Relaxed structures: BaLa2Ag

In BaLa2Ag, every Ag atom was replaced by Cu, Cd or Au. Each began in the structure of BaLa2Ag, and the atoms and the lattice relaxed within its symmetry.

BaLa2Ag (P4mm), relaxed in PBEsol (our DFT code):
{"group": "P4mm", "cell": {"a": 3.823, "c": 9.3}, "sites": [["Ag", "1b", 0.5, 0.5, 0.2353], ["Ba", "1a", 0, 0, 0.0008], ["La", "1a", 0, 0, 0.4128], ["La", "1b", 0.5, 0.5, 0.6651]]}

BaLa2Ag (P4mm), relaxed in AM05 (VASP):
{"group": "P4mm", "cell": {"a": 3.845, "c": 9.354}, "sites": [["Ag", "1b", 0.5, 0.5, 0.2366], ["Ba", "1a", 0, 0, 0.0014], ["La", "1a", 0, 0, 0.4119], ["La", "1b", 0.5, 0.5, 0.664]]}

BaLa2Ag (P4mm), relaxed in optPBE-vdW (VASP):
{"group": "P4mm", "cell": {"a": 3.923, "c": 9.545}, "sites": [["Ag", "1b", 0.5, 0.5, 0.2331], ["Ba", "1a", 0, 0, 0.001], ["La", "1a", 0, 0, 0.4127], ["La", "1b", 0.5, 0.5, 0.6673]]}

BaLa2Ag (P4mm), relaxed in r2SCAN+SOC (our DFT code):
{"group": "P4mm", "cell": {"a": 3.919, "c": 9.597}, "sites": [["Ag", "1b", 0.5, 0.5, 0.2372], ["Ba", "1a", 0, 0, 0.0057], ["La", "1a", 0, 0, 0.4092], ["La", "1b", 0.5, 0.5, 0.6618]]}

BaLa2Ag (P4mm), relaxed in HSE06 (our DFT code):
{"group": "P4mm", "cell": {"a": 3.978, "c": 9.605}, "sites": [["Ag", "1b", 0.5, 0.5, 0.2383], ["Ba", "1a", 0, 0, 0.003], ["La", "1a", 0, 0, 0.4107], ["La", "1b", 0.5, 0.5, 0.662]]}

BaLa2Ag (P4mm), relaxed in WC (SIESTA):
{"group": "P4mm", "cell": {"a": 3.829, "c": 9.3}, "sites": [["Ag", "1b", 0.5, 0.5, 0.2318], ["Ba", "1a", 0, 0, 0.0004], ["La", "1a", 0, 0, 0.4115], ["La", "1b", 0.5, 0.5, 0.6703]]}

BaLa2Cu (P4mm), relaxed in PBEsol (our DFT code):
{"group": "P4mm", "cell": {"a": 3.727, "c": 9.181}, "sites": [["Ba", "1a", 0, 0, 0.0092], ["Cu", "1b", 0.5, 0.5, 0.243], ["La", "1a", 0, 0, 0.4], ["La", "1b", 0.5, 0.5, 0.6618]]}

BaLa2Cu (P4mm), relaxed in AM05 (VASP):
{"group": "P4mm", "cell": {"a": 3.747, "c": 9.241}, "sites": [["Ba", "1a", 0, 0, 0.0095], ["Cu", "1b", 0.5, 0.5, 0.2438], ["La", "1a", 0, 0, 0.3998], ["La", "1b", 0.5, 0.5, 0.6609]]}

BaLa2Cu (P4mm), relaxed in optPBE-vdW (VASP):
{"group": "P4mm", "cell": {"a": 3.83, "c": 9.455}, "sites": [["Ba", "1a", 0, 0, 0.0088], ["Cu", "1b", 0.5, 0.5, 0.2397], ["La", "1a", 0, 0, 0.4004], ["La", "1b", 0.5, 0.5, 0.6651]]}

BaLa2Cu (P4mm), relaxed in r2SCAN+SOC (our DFT code):
{"group": "P4mm", "cell": {"a": 3.813, "c": 9.516}, "sites": [["Ba", "1a", 0, 0, 0.0135], ["Cu", "1b", 0.5, 0.5, 0.2455], ["La", "1a", 0, 0, 0.3966], ["La", "1b", 0.5, 0.5, 0.6584]]}

BaLa2Cu (P4mm), relaxed in HSE06 (our DFT code):
{"group": "P4mm", "cell": {"a": 3.877, "c": 9.584}, "sites": [["Ba", "1a", 0, 0, 0.0112], ["Cu", "1b", 0.5, 0.5, 0.2442], ["La", "1a", 0, 0, 0.3984], ["La", "1b", 0.5, 0.5, 0.6603]]}

BaLa2Cu (P4mm), relaxed in WC (SIESTA):
{"group": "P4mm", "cell": {"a": 3.733, "c": 9.196}, "sites": [["Ba", "1a", 0, 0, 0.0086], ["Cu", "1b", 0.5, 0.5, 0.2399], ["La", "1a", 0, 0, 0.3987], ["La", "1b", 0.5, 0.5, 0.6668]]}

BaLa2Cd (P4mm), relaxed in PBEsol (our DFT code):
{"group": "P4mm", "cell": {"a": 3.853, "c": 9.534}, "sites": [["Ba", "1a", 0, 0, 0.9911], ["Cd", "1b", 0.5, 0.5, 0.2318], ["La", "1a", 0, 0, 0.4269], ["La", "1b", 0.5, 0.5, 0.6642]]}

BaLa2Cd (P4mm), relaxed in AM05 (VASP):
{"group": "P4mm", "cell": {"a": 3.879, "c": 9.596}, "sites": [["Ba", "1a", 0, 0, 0.9917], ["Cd", "1b", 0.5, 0.5, 0.2326], ["La", "1a", 0, 0, 0.4257], ["La", "1b", 0.5, 0.5, 0.664]]}

BaLa2Cd (P4mm), relaxed in optPBE-vdW (VASP):
{"group": "P4mm", "cell": {"a": 3.957, "c": 9.773}, "sites": [["Ba", "1a", 0, 0, 0.9918], ["Cd", "1b", 0.5, 0.5, 0.2303], ["La", "1a", 0, 0, 0.4249], ["La", "1b", 0.5, 0.5, 0.667]]}

BaLa2Cd (P4mm), relaxed in r2SCAN+SOC (our DFT code):
{"group": "P4mm", "cell": {"a": 3.972, "c": 9.745}, "sites": [["Ba", "1a", 0, 0, 0.9968], ["Cd", "1b", 0.5, 0.5, 0.2367], ["La", "1a", 0, 0, 0.423], ["La", "1b", 0.5, 0.5, 0.6575]]}

BaLa2Cd (P4mm), relaxed in HSE06 (our DFT code):
{"group": "P4mm", "cell": {"a": 3.998, "c": 9.947}, "sites": [["Ba", "1a", 0, 0, 0.9982], ["Cd", "1b", 0.5, 0.5, 0.2344], ["La", "1a", 0, 0, 0.4173], ["La", "1b", 0.5, 0.5, 0.664]]}

BaLa2Cd (P4mm), relaxed in WC (SIESTA):
{"group": "P4mm", "cell": {"a": 3.871, "c": 9.408}, "sites": [["Ba", "1a", 0, 0, 0.9906], ["Cd", "1b", 0.5, 0.5, 0.2278], ["La", "1a", 0, 0, 0.4238], ["La", "1b", 0.5, 0.5, 0.6718]]}

BaLa2Au (P4mm), relaxed in PBEsol (our DFT code):
{"group": "P4mm", "cell": {"a": 3.822, "c": 9.192}, "sites": [["Au", "1b", 0.5, 0.5, 0.2391], ["Ba", "1a", 0, 0, 0.0057], ["La", "1a", 0, 0, 0.4065], ["La", "1b", 0.5, 0.5, 0.6627]]}

BaLa2Au (P4mm), relaxed in AM05 (VASP):
{"group": "P4mm", "cell": {"a": 3.836, "c": 9.256}, "sites": [["Au", "1b", 0.5, 0.5, 0.2406], ["Ba", "1a", 0, 0, 0.0066], ["La", "1a", 0, 0, 0.4052], ["La", "1b", 0.5, 0.5, 0.6617]]}

BaLa2Au (P4mm), relaxed in optPBE-vdW (VASP):
{"group": "P4mm", "cell": {"a": 3.91, "c": 9.463}, "sites": [["Au", "1b", 0.5, 0.5, 0.2365], ["Ba", "1a", 0, 0, 0.0062], ["La", "1a", 0, 0, 0.4058], ["La", "1b", 0.5, 0.5, 0.6656]]}

BaLa2Au (P4mm), relaxed in r2SCAN+SOC (our DFT code):
{"group": "P4mm", "cell": {"a": 3.898, "c": 9.514}, "sites": [["Au", "1b", 0.5, 0.5, 0.2412], ["Ba", "1a", 0, 0, 0.0119], ["La", "1a", 0, 0, 0.4014], ["La", "1b", 0.5, 0.5, 0.6594]]}

BaLa2Au (P4mm), relaxed in HSE06 (our DFT code):
{"group": "P4mm", "cell": {"a": 3.94, "c": 9.56}, "sites": [["Au", "1b", 0.5, 0.5, 0.2402], ["Ba", "1a", 0, 0, 0.0117], ["La", "1a", 0, 0, 0.4014], ["La", "1b", 0.5, 0.5, 0.6607]]}

BaLa2Au (P4mm), relaxed in WC (SIESTA):
{"group": "P4mm", "cell": {"a": 3.811, "c": 9.233}, "sites": [["Au", "1b", 0.5, 0.5, 0.2357], ["Ba", "1a", 0, 0, 0.0046], ["La", "1a", 0, 0, 0.4058], ["La", "1b", 0.5, 0.5, 0.6679]]}

BaLa2Cu (P4mm), held on the lattice of BaLa2Ag, relaxed in r2SCAN (our DFT code):
{"group": "P4mm", "cell": {"a": 3.92, "c": 9.599}, "sites": [["Ba", "1a", 0, 0, 0.0144], ["Cu", "1b", 0.5, 0.5, 0.2506], ["La", "1a", 0, 0, 0.3948], ["La", "1b", 0.5, 0.5, 0.6542]]}

BaLa2Cu (P4mm), held on the lattice of BaLa2Ag, relaxed in PBEsol (our DFT code):
{"group": "P4mm", "cell": {"a": 3.823, "c": 9.299}, "sites": [["Ba", "1a", 0, 0, 0.0106], ["Cu", "1b", 0.5, 0.5, 0.2476], ["La", "1a", 0, 0, 0.3974], ["La", "1b", 0.5, 0.5, 0.6584]]}

BaLa2Cu (P4mm), held on the lattice of BaLa2Ag, relaxed in AM05 (VASP):
{"group": "P4mm", "cell": {"a": 3.845, "c": 9.354}, "sites": [["Ba", "1a", 0, 0, 0.0109], ["Cu", "1b", 0.5, 0.5, 0.2484], ["La", "1a", 0, 0, 0.3974], ["La", "1b", 0.5, 0.5, 0.6573]]}

BaLa2Cu (P4mm), held on the lattice of BaLa2Ag, relaxed in optPBE-vdW (VASP):
{"group": "P4mm", "cell": {"a": 3.923, "c": 9.545}, "sites": [["Ba", "1a", 0, 0, 0.0093], ["Cu", "1b", 0.5, 0.5, 0.2445], ["La", "1a", 0, 0, 0.3989], ["La", "1b", 0.5, 0.5, 0.6613]]}

BaLa2Cu (P4mm), held on the lattice of BaLa2Ag, relaxed in r2SCAN+SOC (our DFT code):
{"group": "P4mm", "cell": {"a": 3.919, "c": 9.597}, "sites": [["Ba", "1a", 0, 0, 0.0143], ["Cu", "1b", 0.5, 0.5, 0.2506], ["La", "1a", 0, 0, 0.3948], ["La", "1b", 0.5, 0.5, 0.6543]]}

BaLa2Cu (P4mm), held on the lattice of BaLa2Ag, relaxed in HSE06 (our DFT code):
{"group": "P4mm", "cell": {"a": 3.978, "c": 9.607}, "sites": [["Ba", "1a", 0, 0, 0.0098], ["Cu", "1b", 0.5, 0.5, 0.2507], ["La", "1a", 0, 0, 0.3985], ["La", "1b", 0.5, 0.5, 0.655]]}

BaLa2Cu (P4mm), held on the lattice of BaLa2Ag, relaxed in WC (SIESTA):
{"group": "P4mm", "cell": {"a": 3.829, "c": 9.298}, "sites": [["Ba", "1a", 0, 0, 0.01], ["Cu", "1b", 0.5, 0.5, 0.2434], ["La", "1a", 0, 0, 0.3969], ["La", "1b", 0.5, 0.5, 0.6636]]}
